Relaxed structures: PtNiCu3Al5

In PtNiCu3Al5, every Pt atom was replaced by Ru, Rh or Ir. Each began in the structure of PtNiCu3Al5, and the atoms and the lattice relaxed within its symmetry.

PtNiCu3Al5 (P4mm), relaxed in r2SCAN (our DFT code):
{"group": "P4mm", "cell": {"a": 2.96, "c": 14.795}, "sites": [["Al", "1a", 0, 0, 0.193], ["Al", "1a", 0, 0, 0.4096], ["Al", "1a", 0, 0, 0.6101], ["Al", "1a", 0, 0, 0.7939], ["Al", "1a", 0, 0, 0.9933], ["Cu", "1b", 0.5, 0.5, 0.0911], ["Cu", "1b", 0.5, 0.5, 0.5109], ["Cu", "1b", 0.5, 0.5, 0.895], ["Ni", "1b", 0.5, 0.5, 0.7027], ["Pt", "1b", 0.5, 0.5, 0.3004]]}

PtNiCu3Al5 (P4mm), relaxed in BEEF-vdW (VASP):
{"group": "P4mm", "cell": {"a": 3.014, "c": 14.845}, "sites": [["Al", "1a", 0, 0, 0.1942], ["Al", "1a", 0, 0, 0.4086], ["Al", "1a", 0, 0, 0.6094], ["Al", "1a", 0, 0, 0.7936], ["Al", "1a", 0, 0, 0.994], ["Cu", "1b", 0.5, 0.5, 0.0922], ["Cu", "1b", 0.5, 0.5, 0.5099], ["Cu", "1b", 0.5, 0.5, 0.8953], ["Ni", "1b", 0.5, 0.5, 0.7023], ["Pt", "1b", 0.5, 0.5, 0.3005]]}

PtNiCu3Al5 (P4mm), relaxed in r2SCAN+rVV10 (our DFT code):
{"group": "P4mm", "cell": {"a": 2.952, "c": 14.768}, "sites": [["Al", "1a", 0, 0, 0.1928], ["Al", "1a", 0, 0, 0.4098], ["Al", "1a", 0, 0, 0.61], ["Al", "1a", 0, 0, 0.794], ["Al", "1a", 0, 0, 0.9933], ["Cu", "1b", 0.5, 0.5, 0.0912], ["Cu", "1b", 0.5, 0.5, 0.5109], ["Cu", "1b", 0.5, 0.5, 0.895], ["Ni", "1b", 0.5, 0.5, 0.7027], ["Pt", "1b", 0.5, 0.5, 0.3005]]}

RuNiCu3Al5 (P4mm), relaxed in r2SCAN (our DFT code):
{"group": "P4mm", "cell": {"a": 2.98, "c": 14.391}, "sites": [["Al", "1a", 0, 0, 0.204], ["Al", "1a", 0, 0, 0.3984], ["Al", "1a", 0, 0, 0.6053], ["Al", "1a", 0, 0, 0.7941], ["Al", "1a", 0, 0, 0.998], ["Cu", "1b", 0.5, 0.5, 0.0987], ["Cu", "1b", 0.5, 0.5, 0.5031], ["Cu", "1b", 0.5, 0.5, 0.8961], ["Ni", "1b", 0.5, 0.5, 0.702], ["Ru", "1b", 0.5, 0.5, 0.3004]]}

RuNiCu3Al5 (P4mm), relaxed in BEEF-vdW (VASP):
{"group": "P4mm", "cell": {"a": 3.019, "c": 14.554}, "sites": [["Al", "1a", 0, 0, 0.2046], ["Al", "1a", 0, 0, 0.3981], ["Al", "1a", 0, 0, 0.6053], ["Al", "1a", 0, 0, 0.7936], ["Al", "1a", 0, 0, 0.9981], ["Cu", "1b", 0.5, 0.5, 0.0991], ["Cu", "1b", 0.5, 0.5, 0.5029], ["Cu", "1b", 0.5, 0.5, 0.8959], ["Ni", "1b", 0.5, 0.5, 0.7017], ["Ru", "1b", 0.5, 0.5, 0.3005]]}

RuNiCu3Al5 (P4mm), relaxed in r2SCAN+rVV10 (our DFT code):
{"group": "P4mm", "cell": {"a": 2.974, "c": 14.351}, "sites": [["Al", "1a", 0, 0, 0.2038], ["Al", "1a", 0, 0, 0.3986], ["Al", "1a", 0, 0, 0.6052], ["Al", "1a", 0, 0, 0.7942], ["Al", "1a", 0, 0, 0.998], ["Cu", "1b", 0.5, 0.5, 0.0987], ["Cu", "1b", 0.5, 0.5, 0.5031], ["Cu", "1b", 0.5, 0.5, 0.8962], ["Ni", "1b", 0.5, 0.5, 0.702], ["Ru", "1b", 0.5, 0.5, 0.3004]]}

RhNiCu3Al5 (P4mm), relaxed in PBEsol (our DFT code):
{"group": "P4mm", "cell": {"a": 2.971, "c": 14.397}, "sites": [["Al", "1a", 0, 0, 0.1998], ["Al", "1a", 0, 0, 0.4024], ["Al", "1a", 0, 0, 0.6061], ["Al", "1a", 0, 0, 0.7943], ["Al", "1a", 0, 0, 0.9971], ["Cu", "1b", 0.5, 0.5, 0.0974], ["Cu", "1b", 0.5, 0.5, 0.5047], ["Cu", "1b", 0.5, 0.5, 0.8954], ["Ni", "1b", 0.5, 0.5, 0.7029], ["Rh", "1b", 0.5, 0.5, 0.2998]]}

RhNiCu3Al5 (P4mm), relaxed in BEEF-vdW (VASP):
{"group": "P4mm", "cell": {"a": 3.015, "c": 14.583}, "sites": [["Al", "1a", 0, 0, 0.2004], ["Al", "1a", 0, 0, 0.4022], ["Al", "1a", 0, 0, 0.6061], ["Al", "1a", 0, 0, 0.7937], ["Al", "1a", 0, 0, 0.9973], ["Cu", "1b", 0.5, 0.5, 0.0978], ["Cu", "1b", 0.5, 0.5, 0.5046], ["Cu", "1b", 0.5, 0.5, 0.8953], ["Ni", "1b", 0.5, 0.5, 0.7026], ["Rh", "1b", 0.5, 0.5, 0.3]]}

RhNiCu3Al5 (P4mm), relaxed in r2SCAN+rVV10 (our DFT code):
{"group": "P4mm", "cell": {"a": 2.964, "c": 14.415}, "sites": [["Al", "1a", 0, 0, 0.1996], ["Al", "1a", 0, 0, 0.4027], ["Al", "1a", 0, 0, 0.6062], ["Al", "1a", 0, 0, 0.7942], ["Al", "1a", 0, 0, 0.997], ["Cu", "1b", 0.5, 0.5, 0.0974], ["Cu", "1b", 0.5, 0.5, 0.5047], ["Cu", "1b", 0.5, 0.5, 0.8955], ["Ni", "1b", 0.5, 0.5, 0.7028], ["Rh", "1b", 0.5, 0.5, 0.2999]]}

RhNiCu3Al5 (P4mm), relaxed in HSE06 (our DFT code):
{"group": "P4mm", "cell": {"a": 2.973, "c": 14.602}, "sites": [["Al", "1a", 0, 0, 0.2033], ["Al", "1a", 0, 0, 0.4024], ["Al", "1a", 0, 0, 0.6056], ["Al", "1a", 0, 0, 0.7903], ["Al", "1a", 0, 0, 0.9977], ["Cu", "1b", 0.5, 0.5, 0.0995], ["Cu", "1b", 0.5, 0.5, 0.5042], ["Cu", "1b", 0.5, 0.5, 0.894], ["Ni", "1b", 0.5, 0.5, 0.7023], ["Rh", "1b", 0.5, 0.5, 0.3007]]}

IrNiCu3Al5 (P4mm), relaxed in r2SCAN (our DFT code):
{"group": "P4mm", "cell": {"a": 2.948, "c": 14.706}, "sites": [["Al", "1a", 0, 0, 0.1977], ["Al", "1a", 0, 0, 0.4052], ["Al", "1a", 0, 0, 0.6072], ["Al", "1a", 0, 0, 0.7938], ["Al", "1a", 0, 0, 0.996], ["Cu", "1b", 0.5, 0.5, 0.0949], ["Cu", "1b", 0.5, 0.5, 0.5072], ["Cu", "1b", 0.5, 0.5, 0.8956], ["Ir", "1b", 0.5, 0.5, 0.3007], ["Ni", "1b", 0.5, 0.5, 0.7018]]}

IrNiCu3Al5 (P4mm), relaxed in BEEF-vdW (VASP):
{"group": "P4mm", "cell": {"a": 2.99, "c": 14.834}, "sites": [["Al", "1a", 0, 0, 0.1984], ["Al", "1a", 0, 0, 0.4047], ["Al", "1a", 0, 0, 0.607], ["Al", "1a", 0, 0, 0.7934], ["Al", "1a", 0, 0, 0.9964], ["Cu", "1b", 0.5, 0.5, 0.0955], ["Cu", "1b", 0.5, 0.5, 0.5068], ["Cu", "1b", 0.5, 0.5, 0.8955], ["Ir", "1b", 0.5, 0.5, 0.3008], ["Ni", "1b", 0.5, 0.5, 0.7016]]}

IrNiCu3Al5 (P4mm), relaxed in r2SCAN+rVV10 (our DFT code):
{"group": "P4mm", "cell": {"a": 2.943, "c": 14.654}, "sites": [["Al", "1a", 0, 0, 0.1974], ["Al", "1a", 0, 0, 0.4053], ["Al", "1a", 0, 0, 0.6071], ["Al", "1a", 0, 0, 0.7939], ["Al", "1a", 0, 0, 0.996], ["Cu", "1b", 0.5, 0.5, 0.095], ["Cu", "1b", 0.5, 0.5, 0.507], ["Cu", "1b", 0.5, 0.5, 0.8957], ["Ir", "1b", 0.5, 0.5, 0.3006], ["Ni", "1b", 0.5, 0.5, 0.7019]]}
